Relaxed structures: FePtNi6

Biaxial strain was applied to FePtNi6 in the (001) plane. Positive strain is tensile. Indices refer to the conventional cell of the ordered crystal (Pmm2). The atoms and the rest of the lattice relaxed, so that the only stress is the imposed one.

FePtNi6 (Pmm2), +0.5% biaxial strain in the (001) plane, spin-polarized, relaxed in PBEsol (VASP):
{"group": "Pmm2", "cell": {"a": 4.099, "b": 5.059, "c": 4.327}, "sites": [["Fe", "1c", 0.5, 0, 0.1667], ["Ni", "1a", 0, 0, 0.8304], ["Ni", "1d", 0.5, 0.5, 0.1757], ["Ni", "2g", 0, 0.2436, 0.3338], ["Ni", "2h", 0.5, 0.2433, 0.6628], ["Pt", "1b", 0, 0.5, 0.8339]]}

FePtNi6 (Pmm2), +1% biaxial strain in the (001) plane, spin-polarized, relaxed in PBEsol (VASP):
{"group": "Pmm2", "cell": {"a": 4.119, "b": 5.084, "c": 4.307}, "sites": [["Fe", "1c", 0.5, 0, 0.1679], ["Ni", "1a", 0, 0, 0.8292], ["Ni", "1d", 0.5, 0.5, 0.1759], ["Ni", "2g", 0, 0.2431, 0.3328], ["Ni", "2h", 0.5, 0.2434, 0.6643], ["Pt", "1b", 0, 0.5, 0.8328]]}

FePtNi6 (Pmm2), +1.5% biaxial strain in the (001) plane, spin-polarized, relaxed in PBEsol (VASP):
{"group": "Pmm2", "cell": {"a": 4.139, "b": 5.109, "c": 4.288}, "sites": [["Fe", "1c", 0.5, 0, 0.1692], ["Ni", "1a", 0, 0, 0.828], ["Ni", "1d", 0.5, 0.5, 0.1761], ["Ni", "2g", 0, 0.2426, 0.3317], ["Ni", "2h", 0.5, 0.2435, 0.6658], ["Pt", "1b", 0, 0.5, 0.8316]]}

FePtNi6 (Pmm2), +1.5% biaxial strain in the (001) plane, other dimensions held, spin-polarized, relaxed in PBEsol (VASP):
{"group": "Pmm2", "cell": {"a": 4.139, "b": 5.109, "c": 4.347}, "sites": [["Fe", "1c", 0.5, 0, 0.1678], ["Ni", "1a", 0, 0, 0.8296], ["Ni", "1d", 0.5, 0.5, 0.175], ["Ni", "2g", 0, 0.2437, 0.3334], ["Ni", "2h", 0.5, 0.2436, 0.6637], ["Pt", "1b", 0, 0.5, 0.8334]]}
